Relaxed structures: B5P2AsSb2

The P and As atoms of B5P2AsSb2 were arranged in different patterns on the sites that they share. All patterns used one cell of 20 atoms with 6 of these sites, and the atoms and the lattice relaxed.

B5P2AsSb2 (R3m), R3m order with 25% unlike pairs, relaxed in HSE06 (VASP):
{"group": "R3m", "cell": {"a": 3.44, "c": 42.265}, "sites": [["As", "3a", 0, 0, 0.1478], ["B", "3a", 0, 0, 0.196], ["B", "3a", 0, 0, 0.4045], ["B", "3a", 0, 0, 0.6035], ["B", "3a", 0, 0, 0.7982], ["B", "3a", 0, 0, 0.9968], ["P", "3a", 0, 0, 0.752], ["P", "3a", 0, 0, 0.9512], ["Sb", "3a", 0, 0, 0.3505], ["Sb", "3a", 0, 0, 0.5495]]}

B5P2AsSb2 (R3m), R3m order with 25% unlike pairs, relaxed in PBEsol (VASP):
{"group": "R3m", "cell": {"a": 3.442, "c": 42.297}, "sites": [["As", "3a", 0, 0, 0.8523], ["B", "3a", 0, 0, 0.0034], ["B", "3a", 0, 0, 0.2019], ["B", "3a", 0, 0, 0.3963], ["B", "3a", 0, 0, 0.5954], ["B", "3a", 0, 0, 0.8041], ["P", "3a", 0, 0, 0.0489], ["P", "3a", 0, 0, 0.248], ["Sb", "3a", 0, 0, 0.4503], ["Sb", "3a", 0, 0, 0.6494]]}

B5P2AsSb2 (R3m), R3m order with 25% unlike pairs, relaxed in r2SCAN (VASP):
{"group": "R3m", "cell": {"a": 3.455, "c": 42.424}, "sites": [["As", "3a", 0, 0, 0.1478], ["B", "3a", 0, 0, 0.196], ["B", "3a", 0, 0, 0.4046], ["B", "3a", 0, 0, 0.6036], ["B", "3a", 0, 0, 0.7982], ["B", "3a", 0, 0, 0.9967], ["P", "3a", 0, 0, 0.7521], ["P", "3a", 0, 0, 0.9512], ["Sb", "3a", 0, 0, 0.3505], ["Sb", "3a", 0, 0, 0.5495]]}

B5P2AsSb2 (R3m), R3m order with 12% unlike pairs, relaxed in HSE06 (VASP):
{"group": "R3m", "cell": {"a": 3.44, "c": 84.55}, "sites": [["As", "3a", 0, 0, 0.8759], ["As", "3a", 0, 0, 0.9755], ["B", "3a", 0, 0, 0.0972], ["B", "3a", 0, 0, 0.2013], ["B", "3a", 0, 0, 0.3009], ["B", "3a", 0, 0, 0.4004], ["B", "3a", 0, 0, 0.4976], ["B", "3a", 0, 0, 0.5972], ["B", "3a", 0, 0, 0.7034], ["B", "3a", 0, 0, 0.801], ["B", "3a", 0, 0, 0.9005], ["B", "3a", 0, 0, 0.9996], ["P", "3a", 0, 0, 0.0744], ["P", "3a", 0, 0, 0.3772], ["P", "3a", 0, 0, 0.4748], ["P", "3a", 0, 0, 0.5744], ["Sb", "3a", 0, 0, 0.1744], ["Sb", "3a", 0, 0, 0.274], ["Sb", "3a", 0, 0, 0.6764], ["Sb", "3a", 0, 0, 0.774]]}

B5P2AsSb2 (R3m), R3m order with 12% unlike pairs, relaxed in PBEsol (VASP):
{"group": "R3m", "cell": {"a": 3.442, "c": 84.629}, "sites": [["As", "3a", 0, 0, 0.8759], ["As", "3a", 0, 0, 0.9755], ["B", "3a", 0, 0, 0.0971], ["B", "3a", 0, 0, 0.2013], ["B", "3a", 0, 0, 0.3009], ["B", "3a", 0, 0, 0.4004], ["B", "3a", 0, 0, 0.4975], ["B", "3a", 0, 0, 0.5971], ["B", "3a", 0, 0, 0.7035], ["B", "3a", 0, 0, 0.801], ["B", "3a", 0, 0, 0.9005], ["B", "3a", 0, 0, 0.9996], ["P", "3a", 0, 0, 0.0743], ["P", "3a", 0, 0, 0.3772], ["P", "3a", 0, 0, 0.4748], ["P", "3a", 0, 0, 0.5743], ["Sb", "3a", 0, 0, 0.1745], ["Sb", "3a", 0, 0, 0.2741], ["Sb", "3a", 0, 0, 0.6765], ["Sb", "3a", 0, 0, 0.774]]}

B5P2AsSb2 (R3m), R3m order with 12% unlike pairs, relaxed in r2SCAN (VASP):
{"group": "R3m", "cell": {"a": 3.455, "c": 84.876}, "sites": [["As", "3a", 0, 0, 0.0245], ["As", "3a", 0, 0, 0.1241], ["B", "3a", 0, 0, 0.0004], ["B", "3a", 0, 0, 0.0995], ["B", "3a", 0, 0, 0.199], ["B", "3a", 0, 0, 0.2965], ["B", "3a", 0, 0, 0.4029], ["B", "3a", 0, 0, 0.5025], ["B", "3a", 0, 0, 0.5997], ["B", "3a", 0, 0, 0.6991], ["B", "3a", 0, 0, 0.7987], ["B", "3a", 0, 0, 0.9029], ["P", "3a", 0, 0, 0.4256], ["P", "3a", 0, 0, 0.5252], ["P", "3a", 0, 0, 0.6228], ["P", "3a", 0, 0, 0.9256], ["Sb", "3a", 0, 0, 0.226], ["Sb", "3a", 0, 0, 0.3236], ["Sb", "3a", 0, 0, 0.726], ["Sb", "3a", 0, 0, 0.8256]]}

B5P2AsSb2 (R3m), R3m order with 0% unlike pairs, relaxed in HSE06 (VASP):
{"group": "R3m", "cell": {"a": 3.441, "c": 42.268}, "sites": [["As", "3a", 0, 0, 0.9502], ["B", "3a", 0, 0, 0.1935], ["B", "3a", 0, 0, 0.406], ["B", "3a", 0, 0, 0.6009], ["B", "3a", 0, 0, 0.8], ["B", "3a", 0, 0, 0.9985], ["P", "3a", 0, 0, 0.148], ["P", "3a", 0, 0, 0.7536], ["Sb", "3a", 0, 0, 0.352], ["Sb", "3a", 0, 0, 0.5473]]}

B5P2AsSb2 (R3m), R3m order with 0% unlike pairs, relaxed in PBEsol (VASP):
{"group": "R3m", "cell": {"a": 3.444, "c": 42.305}, "sites": [["As", "3a", 0, 0, 0.9502], ["B", "3a", 0, 0, 0.1933], ["B", "3a", 0, 0, 0.4062], ["B", "3a", 0, 0, 0.601], ["B", "3a", 0, 0, 0.7999], ["B", "3a", 0, 0, 0.9985], ["P", "3a", 0, 0, 0.1479], ["P", "3a", 0, 0, 0.7536], ["Sb", "3a", 0, 0, 0.3522], ["Sb", "3a", 0, 0, 0.5473]]}

B5P2AsSb2 (R3m), R3m order with 0% unlike pairs, relaxed in r2SCAN (VASP):
{"group": "R3m", "cell": {"a": 3.456, "c": 42.429}, "sites": [["As", "3a", 0, 0, 0.9502], ["B", "3a", 0, 0, 0.1934], ["B", "3a", 0, 0, 0.4061], ["B", "3a", 0, 0, 0.601], ["B", "3a", 0, 0, 0.7999], ["B", "3a", 0, 0, 0.9985], ["P", "3a", 0, 0, 0.148], ["P", "3a", 0, 0, 0.7537], ["Sb", "3a", 0, 0, 0.352], ["Sb", "3a", 0, 0, 0.5472]]}
